Relaxed structures: NbRh3Ga2

In NbRh3Ga2, every Ga atom was replaced by Al, Ge, Cd or In. Each began in the structure of NbRh3Ga2, and the atoms and the lattice relaxed within its symmetry.

NbRh3Ga2 (P4/mmm), relaxed in MS-PBEl (VASP):
{"group": "P4/mmm", "cell": {"a": 2.911, "c": 10.072}, "sites": [["Ga", "2g", 0, 0, 0.3407], ["Nb", "1a", 0, 0, 0], ["Rh", "1d", 0.5, 0.5, 0.5], ["Rh", "2h", 0.5, 0.5, 0.1887]]}

NbRh3Ga2 (P4/mmm), relaxed in HSE03 (our DFT code):
{"group": "P4/mmm", "cell": {"a": 2.899, "c": 10.083}, "sites": [["Ga", "2g", 0, 0, 0.3418], ["Nb", "1a", 0, 0, 0], ["Rh", "1d", 0.5, 0.5, 0.5], ["Rh", "2h", 0.5, 0.5, 0.1897]]}

NbRh3Al2 (P4/mmm), relaxed in PBEsol (our DFT code):
{"group": "P4/mmm", "cell": {"a": 2.894, "c": 9.934}, "sites": [["Al", "2g", 0, 0, 0.3434], ["Nb", "1a", 0, 0, 0], ["Rh", "1d", 0.5, 0.5, 0.5], ["Rh", "2h", 0.5, 0.5, 0.191]]}

NbRh3Al2 (P4/mmm), relaxed in MS-PBEl (VASP):
{"group": "P4/mmm", "cell": {"a": 2.908, "c": 9.965}, "sites": [["Al", "2g", 0, 0, 0.3437], ["Nb", "1a", 0, 0, 0], ["Rh", "1d", 0.5, 0.5, 0.5], ["Rh", "2h", 0.5, 0.5, 0.1916]]}

NbRh3Al2 (P4/mmm), relaxed in HSE06 (our DFT code):
{"group": "P4/mmm", "cell": {"a": 2.887, "c": 9.967}, "sites": [["Al", "2g", 0, 0, 0.3435], ["Nb", "1a", 0, 0, 0], ["Rh", "1d", 0.5, 0.5, 0.5], ["Rh", "2h", 0.5, 0.5, 0.1935]]}

NbRh3Ge2 (P4/mmm), relaxed in PBEsol (our DFT code):
{"group": "P4/mmm", "cell": {"a": 2.92, "c": 10.068}, "sites": [["Ge", "2g", 0, 0, 0.3403], ["Nb", "1a", 0, 0, 0], ["Rh", "1d", 0.5, 0.5, 0.5], ["Rh", "2h", 0.5, 0.5, 0.1945]]}

NbRh3Ge2 (P4/mmm), relaxed in MS-PBEl (VASP):
{"group": "P4/mmm", "cell": {"a": 2.93, "c": 10.103}, "sites": [["Ge", "2g", 0, 0, 0.3428], ["Nb", "1a", 0, 0, 0], ["Rh", "1d", 0.5, 0.5, 0.5], ["Rh", "2h", 0.5, 0.5, 0.1967]]}

NbRh3Ge2 (P4/mmm), relaxed in HSE06 (our DFT code):
{"group": "P4/mmm", "cell": {"a": 2.925, "c": 10.051}, "sites": [["Ge", "2g", 0, 0, 0.3409], ["Nb", "1a", 0, 0, 0], ["Rh", "1d", 0.5, 0.5, 0.5], ["Rh", "2h", 0.5, 0.5, 0.1986]]}

NbRh3Cd2 (P4/mmm), relaxed in PBEsol (our DFT code):
{"group": "P4/mmm", "cell": {"a": 3.209, "c": 9.273}, "sites": [["Cd", "2g", 0, 0, 0.3343], ["Nb", "1a", 0, 0, 0], ["Rh", "1d", 0.5, 0.5, 0.5], ["Rh", "2h", 0.5, 0.5, 0.1517]]}

NbRh3Cd2 (P4/mmm), relaxed in MS-PBEl (VASP):
{"group": "P4/mmm", "cell": {"a": 3.22, "c": 9.418}, "sites": [["Cd", "2g", 0, 0, 0.3336], ["Nb", "1a", 0, 0, 0], ["Rh", "1d", 0.5, 0.5, 0.5], ["Rh", "2h", 0.5, 0.5, 0.1501]]}

NbRh3Cd2 (P4/mmm), relaxed in HSE06 (our DFT code):
{"group": "P4/mmm", "cell": {"a": 3.206, "c": 9.455}, "sites": [["Cd", "2g", 0, 0, 0.3345], ["Nb", "1a", 0, 0, 0], ["Rh", "1d", 0.5, 0.5, 0.5], ["Rh", "2h", 0.5, 0.5, 0.1482]]}

NbRh3In2 (P4/mmm), relaxed in MS-PBEl (VASP):
{"group": "P4/mmm", "cell": {"a": 3.001, "c": 10.788}, "sites": [["In", "2g", 0, 0, 0.3346], ["Nb", "1a", 0, 0, 0], ["Rh", "1d", 0.5, 0.5, 0.5], ["Rh", "2h", 0.5, 0.5, 0.1645]]}

NbRh3In2 (P4/mmm), relaxed in HSE03 (our DFT code):
{"group": "P4/mmm", "cell": {"a": 3.0, "c": 10.741}, "sites": [["In", "2g", 0, 0, 0.3347], ["Nb", "1a", 0, 0, 0], ["Rh", "1d", 0.5, 0.5, 0.5], ["Rh", "2h", 0.5, 0.5, 0.164]]}

NbRh3In2 (P4/mmm), relaxed in HSE06 (our DFT code):
{"group": "P4/mmm", "cell": {"a": 3.0, "c": 10.707}, "sites": [["In", "2g", 0, 0, 0.3347], ["Nb", "1a", 0, 0, 0], ["Rh", "1d", 0.5, 0.5, 0.5], ["Rh", "2h", 0.5, 0.5, 0.1641]]}

NbRh3Al2 (P4/mmm), held on the lattice of NbRh3Ga2, relaxed in r2SCAN (our DFT code):
{"group": "P4/mmm", "cell": {"a": 2.912, "c": 10.053}, "sites": [["Al", "2g", 0, 0, 0.3438], ["Nb", "1a", 0, 0, 0], ["Rh", "1d", 0.5, 0.5, 0.5], ["Rh", "2h", 0.5, 0.5, 0.1922]]}

NbRh3Al2 (P4/mmm), held on the lattice of NbRh3Ga2, relaxed in PBEsol (our DFT code):
{"group": "P4/mmm", "cell": {"a": 2.897, "c": 10.027}, "sites": [["Al", "2g", 0, 0, 0.3433], ["Nb", "1a", 0, 0, 0], ["Rh", "1d", 0.5, 0.5, 0.5], ["Rh", "2h", 0.5, 0.5, 0.1907]]}

NbRh3Al2 (P4/mmm), held on the lattice of NbRh3Ga2, relaxed in MS-PBEl (VASP):
{"group": "P4/mmm", "cell": {"a": 2.911, "c": 10.069}, "sites": [["Al", "2g", 0, 0, 0.3437], ["Nb", "1a", 0, 0, 0], ["Rh", "1d", 0.5, 0.5, 0.5], ["Rh", "2h", 0.5, 0.5, 0.1914]]}

NbRh3Al2 (P4/mmm), held on the lattice of NbRh3Ga2, relaxed in HSE06 (our DFT code):
{"group": "P4/mmm", "cell": {"a": 2.897, "c": 10.074}, "sites": [["Al", "2g", 0, 0, 0.3434], ["Nb", "1a", 0, 0, 0], ["Rh", "1d", 0.5, 0.5, 0.5], ["Rh", "2h", 0.5, 0.5, 0.1931]]}
